Trigonal Na2BeGeAs2 from first principles

The starting structure is a calculated one from the Open Quantum Materials Database.

Method
The geometry is from r2SCAN (VASP, 500 eV cutoff) under symmetry constraints. Single-point runs followed with all-electron AM05+SOC (Elk). Values from the hybrid HSE06 (VASP) and PBEsol (GPAW) follow a separate relaxation.

Computing times, on virtual CPUs of a shared Intel Xeon server
Method | k-points | One run
r2SCAN (VASP) | 7×7×2 | not given
PBEsol (GPAW) | 7×7×2 | 28 s on 2 CPUs
AM05+SOC (Elk) | 7×7×2 | not given
SCAN (GPAW) | 7×7×2 | 2 min on 2 CPUs
HSE06 (VASP) | 5×5×2 | not given
r2SCAN0 (VASP) | 4×4×1 | not given
One run is the wall time to compute the 6-atom cell from scratch, at fixed geometry with those k-points, plus any analysis of its bands, orbitals and charges, which differs between methods. Semilocal runs correct the energies, forces and stresses of HSE06 (VASP) for a coarse k-mesh, and a single run's time leaves them out.

Optical values are for the mean permittivity over polarisations, from direct transitions, broadened by 0.1 eV or more, and lack excitons, local fields and phonons. They have a k-mesh of their own (16×16×4), which can leave them a few per cent off. For HSE06 they come from its own bands, often on a coarser mesh. The onset of absorption is not the band gap. In tests on known crystals, it was typically 23% too low in PBEsol and 8% too low in r2SCAN, but 9% too high with the hybrid HSE06. In tests on transparent crystals, the index at 589 nm was typically 11% too high in PBEsol and 6% too high in r2SCAN, and 3 or 4% off with the hybrid HSE06. In tests on known crystals, the index and extinction at 193 nm were typically 0.1 off, and at times 0.6. A method whose gap is too narrow can find absorption in a crystal that is really transparent at that wavelength. The HSE06 k-mesh is coarse, which can put its gap about 0.05 eV off.

Properties
Property | r2SCAN | HSE06 | PBEsol | AM05+SOC
Band gap (eV) | 1.37 | 1.62 | 0.96 | 0.94
Formation energy (eV/atom) | −0.435 | −0.396 | −0.308 | n/a
Volume per atom (Å³) | 21.23 | 21.49 | 21.20 | n/a
Onset of strong absorption (10 per μm), in eV | 2.04 | 2.28 | 1.69 | n/a
Reflectance at 589 nm (%) | 35.4 | 32.5 | 43.5 | n/a
Refractive index at 589 nm | 3.86 | 3.64 | 4.48 | n/a
Extinction coefficient at 193 nm | 2.54 | 2.33 | 2.29 | n/a
Bulk modulus (GPa) | n/a | n/a | 41 | n/a
Harmonic-mean electron mass (m_e) | 0.363 | n/a | n/a | n/a
Shear modulus (GPa) | n/a | n/a | 22 | n/a

In r2SCAN the valence edge is mainly As p and Ge p. r2SCAN0 typically makes a semiconductor's gap 0.7 eV too wide. The hybrid r2SCAN0 in the program VASP disagrees on the band gap, giving 2.51 eV.

Stability
At 0 K, PBEsol finds no imaginary vibration at the zone centre.

Structure
The crystal is trigonal, P3m1 (No. 156), with a = 3.790 Å, c = 10.240 Å. Its sites are Be 1b (1/3, 2/3, 0.2173); Na 1a (0, 0, 0.9990), 1a (0, 0, 0.4387); Ge 1c (2/3, 1/3, 0.6702); As 1b (1/3, 2/3, 0.7907), 1c (2/3, 1/3, 0.2185).